Computed properties of Ag2ScSbSe4 (Cmme)

Ag2ScSbSe4 was modelled from Ag2InSbSe4 (I-4m2) by rearranging the Ag and Sb atoms into a pattern of space group Cmme, then replacing In by Sc.

We optimised the atoms and lattice with plane-wave r2SCAN in VASP, keeping the symmetry. For comparison we relaxed it with PBEsol (VASP) and the machine-learned potential PET-MAD-S 1.6.

Computing times, on virtual CPUs of a shared AMD EPYC server
Method | k-points | One run
r2SCAN (VASP) | 5×5×4 | not given
r2SCAN (GPAW) | 5×5×4 | 43 min on 8 CPUs
PBEsol (VASP) | 5×5×4 | not given
PET-MAD-S 1.6 | n/a | under 1 s on 1 CPU
One run is the wall time to compute the 16-atom cell from scratch, at fixed geometry with those k-points, plus any analysis of its bands, orbitals and charges, which differs between methods.

A machine-learned potential finds that this structure, once disturbed, distorts and gains at least 9 meV per atom. The density of states is a broadened average over interpolated bands, and can be 20% or more from the value at the Fermi level itself.

The crystal is orthorhombic (Cmme). Its primitive cell in POSCAR format:
Ag2ScSbSe4
1.0
-2.837 2.837 -5.7322
2.837 -2.837 -5.7322
-5.6321 -5.6321 0
Se Ag Sb Sc
8 4 2 2
Direct
0.735 0.735 0.9988
0.235 0.235 0.5012
0.265 0.265 0.9988
0.765 0.765 0.5012
0.25 0.75 0.75
0.75 0.25 0.25
0.75 0.25 0.75
0.25 0.75 0.25
0 0 0.9923
0.5 0.5 0.5077
0.5 0 0.75
0 0.5 0.75
0 0.5 0.25
0.5 0 0.25
0.5 0.5 0.9753
0 0 0.5247

Formation energy (eV/atom): r2SCAN gives −0.694, PBEsol gives −0.579, PET-MAD-S 1.6 gives −0.706
Volume per atom (Å³): r2SCAN gives 22.90, PBEsol gives 21.99, PET-MAD-S 1.6 gives 23.03
Bulk modulus (GPa): PET-MAD-S 1.6 gives 67
Density of states within 0.4 eV of E_F (states/eV per atom): r2SCAN gives 0.13, PBEsol gives 0.16

It has no band gap in r2SCAN, and the states at the Fermi level are mainly Se p, Sb p and Ag d.

At 0 K, PET-MAD-S 1.6 finds it unstable, with imaginary vibration at the zone centre (down to 58i cm⁻¹).